Relaxed structures: TiPt

Films of TiPt were cut with (001), (010) or (100) faces. Each has the bulk's composition, and bare surfaces. Indices refer to the conventional cell of the ordered crystal (Pnma). On the hexagonal axes of the simpler crystal in which Ti and Pt aren't told apart, (001) is of the type {11-20}, (010) is of the type {0001} and (100) is of the type {10-10}. The in-plane lattice was held at the bulk's, and all atoms relaxed.

The (010) surface of TiPt (Pnma), 8.9 Å film, relaxed in PBEsol (VASP):
16
Lattice="5.4413 0 0 0 5.0573 0 0 0 19.6497" pbc="T T F"
Pt 2.085 0.547 6.538
Ti 4.86 0.621 6.539
Pt 0.635 3.075 6.538
Ti 3.302 3.149 6.539
Ti 2.062 1.852 8.699
Pt 4.73 2.067 8.711
Ti 0.658 4.381 8.699
Pt 3.432 4.595 8.711
Pt 2.009 0.462 10.939
Pt 0.711 2.99 10.939
Ti 4.783 0.677 10.95
Ti 3.379 3.205 10.95
Ti 2.14 1.908 13.11
Pt 4.806 1.982 13.111
Ti 0.581 4.437 13.11
Pt 3.356 4.511 13.111

The (100) surface of TiPt (Pnma), 10.1 Å film, relaxed in PBEsol (VASP):
16
Lattice="4.433 0 0 0 5.4413 0 0 0 21.9446" pbc="T T F"
Ti 3.325 1.986 6.482
Pt 3.325 4.596 6.81
Pt 1.108 0.922 7.38
Ti 1.108 3.586 7.775
Ti 3.325 0.662 8.901
Pt 3.325 3.453 9.381
Pt 1.108 1.89 9.995
Ti 1.108 4.671 10.45
Ti 3.325 1.951 11.495
Pt 3.325 4.611 11.95
Pt 1.108 0.732 12.564
Ti 1.108 3.382 13.044
Ti 3.325 0.865 14.169
Pt 3.325 3.642 14.565
Pt 1.108 1.875 15.134
Ti 1.108 4.706 15.463
